Crystal record: Sn2BiSb3Se8 (Pm)

This crystal was derived from Sn2BiSb3Te8 (Pm; itself made from SnSb2Te4 by substitution) by replacing Te by Se.

rev-vdW-DF2: plane-wave DFT (VASP), gave the structure
r2SCAN+rVV10: meta-GGA DFT (VASP), relaxed for itself

Computing times, on virtual CPUs of a shared server
Method | k-points | One run
rev-vdW-DF2 (VASP) | 3×6×2 | 3.4 min on 6 CPUs
r2SCAN+rVV10 (VASP) | 3×6×2 | 3 min on 12 CPUs
One run is the wall time to compute the 14-atom cell from scratch, at fixed geometry with those k-points, plus any analysis of its bands, orbitals and charges, which differs between methods.

Spin-orbit coupling is left out of the properties listed below, though the crystal holds Bi.

The crystal is monoclinic (Pm). Its primitive cell in fractional coordinates:
a, b, c = 7.167, 4.132, 13.235 Å; α, β, γ = 90°, 100.46°, 90°
Sn 0.9986 0 0.9946
Sn 0.5002 0.5 0.0015
Sb 0.5716 0 0.7148
Sb 0.0724 0.5 0.719
Sb 0.9258 0.5 0.2853
Se 0.8665 0 0.6021
Se 0.125 0 0.4027
Se 0.7133 0 0.1374
Se 0.2869 0 0.8615
Se 0.3665 0.5 0.5993
Se 0.6454 0.5 0.4041
Se 0.2122 0.5 0.1355
Se 0.7876 0.5 0.8601
Bi 0.4282 0 0.282

Sn has 6 Se at 2.95 to 3.03 Å; Bi has 6 Se at 2.90 to 3.06 Å; Sb has 6 Se at 2.77 to 3.10 Å.

Method | Band gap (eV) | Formation energy (eV/atom) | Volume per atom (Å³)
rev-vdW-DF2 | 0.06 | −0.350 | 27.53
r2SCAN+rVV10 | 0.34 | n/a | 27.58

The rev-vdW-DF2 gap is so narrow that the bands may be crossed or inverted.

At 0 K, local-orbital LDA in the program CP2K finds no imaginary vibration at the zone centre.